Relaxed structures: Ba2Cu2CoO2Se2

In Ba2Cu2CoO2Se2, every Co atom was replaced by Mn or Zn. Each began in the structure of Ba2Cu2CoO2Se2, and the atoms and the lattice relaxed within its symmetry.

Ba2Cu2CoO2Se2 (I4/mmm), spin-polarized, relaxed in r2SCAN (doubtful: the run may have ended in a false, metastable or unconverged electronic or spin state):
{"group": "I4/mmm", "cell": {"a": 4.083, "c": 19.916}, "sites": [["Ba", "4e", 0, 0, 0.4079], ["Co", "2a", 0, 0, 0], ["Cu", "4d", 0, 0.5, 0.25], ["O", "4c", 0, 0.5, 0], ["Se", "4e", 0, 0, 0.1774]]}

Ba2Cu2CoO2Se2 (I4/mmm), spin-polarized, relaxed in HSE06:
{"group": "I4/mmm", "cell": {"a": 4.132, "c": 19.626}, "sites": [["Ba", "4e", 0, 0, 0.4082], ["Co", "2a", 0, 0, 0], ["Cu", "4d", 0, 0.5, 0.25], ["O", "4c", 0, 0.5, 0], ["Se", "4e", 0, 0, 0.1759]]}

Ba2Cu2MnO2Se2 (I4/mmm), spin-polarized, relaxed in r2SCAN:
{"group": "I4/mmm", "cell": {"a": 4.208, "c": 19.066}, "sites": [["Ba", "4e", 0, 0, 0.407], ["Cu", "4d", 0, 0.5, 0.25], ["Mn", "2a", 0, 0, 0], ["O", "4c", 0, 0.5, 0], ["Se", "4e", 0, 0, 0.1769]]}

Ba2Cu2MnO2Se2 (I4/mmm), spin-polarized, relaxed in HSE06:
{"group": "I4/mmm", "cell": {"a": 4.23, "c": 19.005}, "sites": [["Ba", "4e", 0, 0, 0.408], ["Cu", "4d", 0, 0.5, 0.25], ["Mn", "2a", 0, 0, 0], ["O", "4c", 0, 0.5, 0], ["Se", "4e", 0, 0, 0.1757]]}

Ba2Cu2ZnO2Se2 (I4/mmm), unstable to distortion according to a learned potential, relaxed in r2SCAN:
{"group": "I4/mmm", "cell": {"a": 4.147, "c": 19.322}, "sites": [["Ba", "4e", 0, 0, 0.408], ["Cu", "4d", 0, 0.5, 0.25], ["O", "4c", 0, 0.5, 0], ["Se", "4e", 0, 0, 0.1767], ["Zn", "2a", 0, 0, 0]]}

Ba2Cu2ZnO2Se2 (I4/mmm), unstable to distortion according to a learned potential, relaxed in PBEsol:
{"group": "I4/mmm", "cell": {"a": 4.116, "c": 18.9}, "sites": [["Ba", "4e", 0, 0, 0.4073], ["Cu", "4d", 0, 0.5, 0.25], ["O", "4c", 0, 0.5, 0], ["Se", "4e", 0, 0, 0.1762], ["Zn", "2a", 0, 0, 0]]}

Ba2Cu2ZnO2Se2 (I4/mmm), unstable to distortion according to a learned potential, relaxed in HSE06:
{"group": "I4/mmm", "cell": {"a": 4.16, "c": 19.291}, "sites": [["Ba", "4e", 0, 0, 0.4086], ["Cu", "4d", 0, 0.5, 0.25], ["O", "4c", 0, 0.5, 0], ["Se", "4e", 0, 0, 0.1753], ["Zn", "2a", 0, 0, 0]]}
